Relaxed structures: HfNiSi4

In HfNiSi4 at 4 GPa, every Ni atom was replaced by Ru, Pd or Pt. Each began in the structure of HfNiSi4, and the atoms and the lattice relaxed at 4 GPa within its symmetry.

HfNiSi4 (Amm2), at 4 GPa, relaxed in r2SCAN+rVV10 (VASP):
{"group": "Amm2", "cell": {"a": 3.605, "b": 3.556, "c": 12.897}, "sites": [["Hf", "2b", 0.5, 0, 0.1052], ["Ni", "2a", 0, 0, 0.8938], ["Si", "2a", 0, 0, 0.2646], ["Si", "2a", 0, 0, 0.5455], ["Si", "2b", 0.5, 0, 0.4235], ["Si", "2b", 0.5, 0, 0.7674]]}

HfNiSi4 (Amm2), at 4 GPa, relaxed in PW91 (SIESTA):
{"group": "Amm2", "cell": {"a": 3.649, "b": 3.598, "c": 13.046}, "sites": [["Hf", "2b", 0.5, 0, 0.1057], ["Ni", "2a", 0, 0, 0.8923], ["Si", "2a", 0, 0, 0.2633], ["Si", "2a", 0, 0, 0.5479], ["Si", "2b", 0.5, 0, 0.4247], ["Si", "2b", 0.5, 0, 0.7662]]}

HfRuSi4 (Amm2), at 4 GPa, relaxed in PBE (VASP):
{"group": "Amm2", "cell": {"a": 3.628, "b": 3.631, "c": 13.169}, "sites": [["Hf", "2b", 0.5, 0, 0.8936], ["Ru", "2a", 0, 0, 0.1071], ["Si", "2a", 0, 0, 0.4505], ["Si", "2a", 0, 0, 0.7384], ["Si", "2b", 0.5, 0, 0.2367], ["Si", "2b", 0.5, 0, 0.5737]]}

HfRuSi4 (Amm2), at 4 GPa, relaxed in PW91 (SIESTA):
{"group": "Amm2", "cell": {"a": 3.639, "b": 3.645, "c": 13.247}, "sites": [["Hf", "2b", 0.5, 0, 0.8932], ["Ru", "2a", 0, 0, 0.1078], ["Si", "2a", 0, 0, 0.4496], ["Si", "2a", 0, 0, 0.7391], ["Si", "2b", 0.5, 0, 0.2374], ["Si", "2b", 0.5, 0, 0.5729]]}

HfPdSi4 (Amm2), at 4 GPa, relaxed in PBE (VASP):
{"group": "Amm2", "cell": {"a": 3.566, "b": 3.977, "c": 12.766}, "sites": [["Hf", "2b", 0.5, 0, 0.9017], ["Pd", "2a", 0, 0, 0.1094], ["Si", "2a", 0, 0, 0.4311], ["Si", "2a", 0, 0, 0.7362], ["Si", "2b", 0.5, 0, 0.2515], ["Si", "2b", 0.5, 0, 0.5701]]}

HfPdSi4 (Amm2), at 4 GPa, relaxed in PW91 (SIESTA):
{"group": "Amm2", "cell": {"a": 3.591, "b": 3.96, "c": 12.912}, "sites": [["Hf", "2b", 0.5, 0, 0.9004], ["Pd", "2a", 0, 0, 0.1093], ["Si", "2a", 0, 0, 0.4329], ["Si", "2a", 0, 0, 0.7379], ["Si", "2b", 0.5, 0, 0.2506], ["Si", "2b", 0.5, 0, 0.5689]]}

HfPtSi4 (Amm2), at 4 GPa, relaxed in PBE (VASP):
{"group": "Amm2", "cell": {"a": 4.335, "b": 3.492, "c": 11.922}, "sites": [["Hf", "2b", 0.5, 0, 0.0963], ["Pt", "2a", 0, 0, 0.9032], ["Si", "2a", 0, 0, 0.2412], ["Si", "2a", 0, 0, 0.565], ["Si", "2b", 0.5, 0, 0.4202], ["Si", "2b", 0.5, 0, 0.7741]]}

HfPtSi4 (Amm2), at 4 GPa, relaxed in r2SCAN+rVV10 (VASP):
{"group": "Amm2", "cell": {"a": 4.251, "b": 3.499, "c": 11.864}, "sites": [["Hf", "2b", 0.5, 0, 0.9035], ["Pt", "2a", 0, 0, 0.0973], ["Si", "2a", 0, 0, 0.4371], ["Si", "2a", 0, 0, 0.7572], ["Si", "2b", 0.5, 0, 0.2261], ["Si", "2b", 0.5, 0, 0.5789]]}

HfPtSi4 (Amm2), at 4 GPa, relaxed in PW91 (SIESTA):
{"group": "Amm2", "cell": {"a": 4.379, "b": 3.49, "c": 11.942}, "sites": [["Hf", "2b", 0.5, 0, 0.0966], ["Pt", "2a", 0, 0, 0.9031], ["Si", "2a", 0, 0, 0.2394], ["Si", "2a", 0, 0, 0.5659], ["Si", "2b", 0.5, 0, 0.4206], ["Si", "2b", 0.5, 0, 0.7745]]}
